Relaxed structures: WMo2ReS8

One point defect at a time was put into WMo2ReS8: Mo vacancy (site 1 of 2); W-on-Mo antisite (site 2 of 2); W interstitial. The perfect cell has 24 atoms. Its lattice was held, and the atoms relaxed.

A neutral Mo vacancy (site 1 of 2) in WMo2ReS8 (Pmm2), 24-atom cell, relaxed in PBE+D3(BJ) (VASP):
{"group": "Amm2", "cell": {"a": 12.068, "b": 6.273, "c": 10.913}, "sites": [["Mo", "2b", 0.5, 0, 0.6621], ["Mo", "4d", 0, 0.2476, 0.0889], ["Re", "2a", 0, 0, 0.325], ["Re", "2a", 0, 0, 0.8298], ["S", "4c", 0.132, 0, 0.6674], ["S", "4c", 0.134, 0, 0.1661], ["S", "4c", 0.3719, 0, 0.3322], ["S", "4c", 0.3729, 0, 0.8329], ["S", "8f", 0.1276, 0.2482, 0.4164], ["S", "8f", 0.3713, 0.2473, 0.084], ["W", "4e", 0.5, 0.244, 0.42]]}

A neutral W-on-Mo antisite (site 2 of 2) in WMo2ReS8 (Pmm2), 24-atom cell, relaxed in PBE+D3(BJ) (VASP) (doubtful: the cells may differ in a second way, such as a distortion that only some of them made, so their differences needn't come from the stated change):
{"group": "Amm2", "cell": {"a": 12.068, "b": 6.273, "c": 10.913}, "sites": [["Mo", "2a", 0, 0, 0.8335], ["Mo", "4e", 0.5, 0.2496, 0.9162], ["Re", "4d", 0, 0.2246, 0.09], ["S", "4c", 0.1245, 0, 0.6604], ["S", "4c", 0.1422, 0, 0.1675], ["S", "4c", 0.3693, 0, 0.8332], ["S", "4c", 0.3698, 0, 0.3335], ["S", "8f", 0.1273, 0.247, 0.419], ["S", "8f", 0.3699, 0.2497, 0.5831], ["W", "2a", 0, 0, 0.3219], ["W", "2b", 0.5, 0, 0.1671], ["W", "2b", 0.5, 0, 0.6674]]}

A neutral W interstitial in WMo2ReS8 (Pmm2), 24-atom cell, relaxed in PBE+D3(BJ) (VASP) (doubtful: the cells may differ in a second way, such as a distortion that only some of them made, so their differences needn't come from the stated change):
25
Lattice="0 0 6.2734 5.4563 0 -3.1367 0 12.0676 0" pbc="T T T"
S 4.483 10.31 -1.897
S 4.563 1.444 -1.61
W 4.601 5.998 -1.637
S 1.569 10.363 -0.211
Mo 1.876 5.996 -0.073
S 3.685 7.561 -0.077
S 1.946 1.488 0.013
S 3.719 4.388 -0.032
Re 4.108 1.693 0.608
S 4.409 10.264 1.213
Re 2.575 11.747 1.398
S 0.964 4.441 1.505
W 4.612 6.011 1.503
S 0.941 7.596 1.461
S 5.146 2.311 2.369
Mo 5.168 11.923 2.688
Mo 0.034 11.732 2.829
S 1.809 1.3 3.018
Mo 1.86 6.072 3.046
S 3.631 4.489 3.08
S 3.704 7.592 3.061
S 1.852 10.231 3.06
S 1.01 4.496 4.59
S 0.957 7.596 4.644
W 2.714 11.905 4.66
